Relaxed structures: Mg2CdZnO4

One point defect at a time was put into Mg2CdZnO4: Zn vacancy; Cd vacancy. The perfect cell has 32 atoms. Its lattice was held, and the atoms relaxed.

Mg2CdZnO4 (P3m1), relaxed in LDA:
{"group": "P3m1", "cell": {"a": 3.282, "c": 10.617}, "sites": [["Cd", "1a", 0, 0, 0.2437], ["Mg", "1a", 0, 0, 0.7526], ["Mg", "1c", "2/3", "1/3", 0.5151], ["O", "1a", 0, 0, 0.0381], ["O", "1a", 0, 0, 0.5694], ["O", "1c", "2/3", "1/3", 0.3323], ["O", "1c", "2/3", "1/3", 0.8028], ["Zn", "1c", "2/3", "1/3", 0.9854]]}

A neutral Zn vacancy in Mg2CdZnO4 (P3m1), 32-atom cell, spin-polarized, relaxed in LDA:
{"group": "P3m1", "cell": {"a": 6.563, "c": 10.617}, "sites": [["Cd", "1c", "2/3", "1/3", 0.2424], ["Cd", "3d", 0.1624, 0.3247, 0.2422], ["Mg", "1a", 0, 0, 0.5318], ["Mg", "1c", "2/3", "1/3", 0.7529], ["Mg", "3d", 0.1678, 0.3356, 0.7541], ["Mg", "3d", 0.5001, 0.0001, 0.5143], ["O", "1a", 0, 0, 0.3416], ["O", "1a", 0, 0, 0.7663], ["O", "1c", "2/3", "1/3", 0.0378], ["O", "1c", "2/3", "1/3", 0.5683], ["O", "3d", 0.0015, 0.5008, 0.3298], ["O", "3d", 0.1703, 0.3406, 0.568], ["O", "3d", 0.1815, 0.363, 0.0448], ["O", "3d", 0.5005, 0.001, 0.8041], ["Zn", "3d", 0.0016, 0.5008, 0.9865]]}

A neutral Cd vacancy in Mg2CdZnO4 (P3m1), 32-atom cell, spin-polarized, relaxed in LDA:
{"group": "P3m1", "cell": {"a": 6.563, "c": 10.617}, "sites": [["Cd", "3d", 0.5017, 0.0033, 0.2459], ["Mg", "1a", 0, 0, 0.761], ["Mg", "1b", "1/3", "2/3", 0.5148], ["Mg", "3d", 0, 0.5, 0.7522], ["Mg", "3d", 0.3299, 0.165, 0.5159], ["O", "1a", 0, 0, 0.0146], ["O", "1a", 0, 0, 0.5745], ["O", "1b", "1/3", "2/3", 0.33], ["O", "1b", "1/3", "2/3", 0.8036], ["O", "3d", 0.0008, 0.5004, 0.5681], ["O", "3d", 0.3339, 0.1669, 0.3311], ["O", "3d", 0.338, 0.169, 0.8023], ["O", "3d", 0.5002, 0.0003, 0.0399], ["Zn", "1b", "1/3", "2/3", 0.9866], ["Zn", "3d", 0.3317, 0.1658, 0.9874]]}
